Relaxed structures: Ta4N5

In Ta4N5, every Ta atom was replaced by Nb or Sb. Each began in the structure of Ta4N5, and the atoms and the lattice relaxed within its symmetry.

Nb4N5 (I4/m), relaxed in PBE (VASP):
{"group": "I4/m", "cell": {"a": 6.886, "c": 4.294}, "sites": [["N", "2b", 0, 0, 0.5], ["N", "8h", 0.0928, 0.3065, 0], ["Nb", "8h", 0.1044, 0.2845, 0.5]]}
